Relaxed structures: Mo4S3Te5

In Mo4S3Te5, one Te atom in 15 (site 1 of 5) was replaced by P, Se or Sb. All runs used one cell of 36 atoms, in which the atoms and the lattice relaxed.

P substituting for Te (site 1 of 5) in Mo4S3Te5 (P3m1), 1 in 15, spin-polarized, relaxed in rev-vdW-DF2 (VASP):
{"group": "P31m", "cell": {"a": 5.858, "c": 26.391}, "sites": [["Mo", "1a", 0, 0, 0.1205], ["Mo", "1a", 0, 0, 0.6307], ["Mo", "2b", "1/3", "2/3", 0.1209], ["Mo", "2b", "1/3", "2/3", 0.631], ["Mo", "3c", 0, 0.6667, 0.8759], ["Mo", "3c", 0, 0.6796, 0.3881], ["P", "1a", 0, 0, 0.328], ["S", "1a", 0, 0, 0.446], ["S", "1a", 0, 0, 0.9312], ["S", "2b", "1/3", "2/3", 0.4411], ["S", "2b", "1/3", "2/3", 0.9311], ["S", "3c", 0, 0.667, 0.6862], ["Te", "1a", 0, 0, 0.8037], ["Te", "2b", "1/3", "2/3", 0.3167], ["Te", "2b", "1/3", "2/3", 0.8037], ["Te", "3c", 0, 0.6659, 0.5586], ["Te", "3c", 0, 0.6661, 0.0495], ["Te", "3c", 0, 0.6686, 0.1921]]}

Se substituting for Te (site 1 of 5) in Mo4S3Te5 (P3m1), 1 in 15, relaxed in rev-vdW-DF2 (VASP) (doubtful):
{"group": "P31m", "cell": {"a": 5.86, "c": 26.626}, "sites": [["Mo", "1a", 0, 0, 0.1203], ["Mo", "1a", 0, 0, 0.6317], ["Mo", "2b", "1/3", "2/3", 0.1207], ["Mo", "2b", "1/3", "2/3", 0.6317], ["Mo", "3c", 0, 0.6667, 0.8768], ["Mo", "3c", 0, 0.6719, 0.3864], ["S", "1a", 0, 0, 0.443], ["S", "1a", 0, 0, 0.9318], ["S", "2b", "1/3", "2/3", 0.441], ["S", "2b", "1/3", "2/3", 0.9318], ["S", "3c", 0, 0.6668, 0.6868], ["Se", "1a", 0, 0, 0.3233], ["Te", "1a", 0, 0, 0.8054], ["Te", "2b", "1/3", "2/3", 0.3153], ["Te", "2b", "1/3", "2/3", 0.8054], ["Te", "3c", 0, 0.6662, 0.0499], ["Te", "3c", 0, 0.6664, 0.5603], ["Te", "3c", 0, 0.668, 0.1908]]}

Sb substituting for Te (site 1 of 5) in Mo4S3Te5 (P3m1), 1 in 15, spin-polarized, relaxed in rev-vdW-DF2 (VASP):
{"group": "P31m", "cell": {"a": 5.882, "c": 26.517}, "sites": [["Mo", "1a", 0, 0, 0.1191], ["Mo", "1a", 0, 0, 0.6317], ["Mo", "2b", "1/3", "2/3", 0.1188], ["Mo", "2b", "1/3", "2/3", 0.6317], ["Mo", "3c", 0, 0.6667, 0.8756], ["Mo", "3c", 0, 0.6686, 0.3918], ["S", "1a", 0, 0, 0.4448], ["S", "1a", 0, 0, 0.9304], ["S", "2b", "1/3", "2/3", 0.4447], ["S", "2b", "1/3", "2/3", 0.9304], ["S", "3c", 0, 0.6666, 0.6866], ["Sb", "1a", 0, 0, 0.3168], ["Te", "1a", 0, 0, 0.8039], ["Te", "2b", "1/3", "2/3", 0.3197], ["Te", "2b", "1/3", "2/3", 0.8039], ["Te", "3c", 0, 0.6664, 0.1896], ["Te", "3c", 0, 0.6667, 0.56], ["Te", "3c", 0, 0.667, 0.0482]]}
